Magnetic moments of Pr4Mn2As5 (P-3m1)

The starting structure is Materials Project mp-1095424.

VASP relaxed the atoms and the lattice in PBE, with PBE PAW potentials (Mn_pv, As, Pr_3), a 520 eV cutoff, Gaussian smearing of 0.1 eV and 7×7×2 k-points along the computed cell's own vectors. The spins are collinear and spin–orbit coupling is left out, so no moment has an orbital part. An atom's moment is the part within a sphere round it, so the atoms' moments needn't add up to the cell's. In a test, such moments on V to Ni lay typically 0.2 to 0.4 μB from measured ordered moments. In a test, a search of spin orders like the one below ended with antiparallel spins for three in four known antiferromagnets, and with parallel ones for seven in eight ferromagnets.

Computing times, on virtual CPUs of a shared server
Method | k-points | Work | Runs | Total CPU time
PBE (VASP) | 7×7×2 | 1 cell of 11 atoms, relaxed | 12 | 4.2 h
A total includes any relaxation, mostly from another method's geometry, and further runs for band edges, spin states, other properties or references, whose cells and meshes can differ.

The 4f electrons of Pr are frozen in the core, as in Pr³⁺, so no computed moment includes theirs. By Hund's rules the free ion has 3.2 μB, from spin and orbit together, and a crystal's field can lower that. The PBE formation energy is against the pure elements, each relaxed by the same method, and has no fitted corrections. In a test on known compounds, such values lay typically 0.05 eV per atom from measured enthalpies, and over 0.18 in one case of ten. It doesn't show whether the crystal is stable against other compounds.

Property | Method and value
Net spin moment of the 11-atom cell, without the 4f electrons of Pr | PBE gives 0.00 μB
Formation energy | PBE gives −1.109 eV/atom
Volume | PBE gives 25.02 Å³ per atom

In PBE the state given has antiparallel spins that cancel, and no gap or one of under 0.1 eV. Its spins started with sizes of 4 μB on Mn. The crystal was first relaxed from a start with parallel spins, and two other patterns of signs were then tried at that geometry. The lower lay 224 meV per atom of Mn below the first state, so it was relaxed in its turn and is the one given. The first had parallel spins, with a net moment of 5.98 μB for this cell. An order that wasn't tried may lie lower. The relaxation kept the symmetry of the atoms and their starting spins. Any distortions of under 0.02 Å were then averaged out.

The crystal is trigonal (P-3m1). Its 11-atom cell in fractional coordinates:
a, b, c = 4.257, 4.257, 17.536 Å; α, β, γ = 90°, 90°, 120°
Mn 0.6667 0.3333 0.4525
Mn 0.3333 0.6667 0.5475
As 0.6667 0.3333 0.592
As 0.3333 0.6667 0.408
As 0.6667 0.3333 0.2025
As 0.3333 0.6667 0.7975
As 0 0 0
Pr 0.6667 0.3333 0.8998
Pr 0.3333 0.6667 0.1002
Pr 0 0 0.7
Pr 0 0 0.3

Spin moments in μB, without the 4f electrons of Pr, in the same order of atoms:
PBE: 3.62 −3.62 0.01 −0.01 0.01 −0.01 0.00 0.01 −0.01 0.02 −0.02

The measured lattice constant a is 4.246 Å (Tabassum, 2017), while PBE gives 4.257 Å. The measured lattice constant c is 17.403 Å (Tabassum, 2017), while PBE gives 17.536 Å.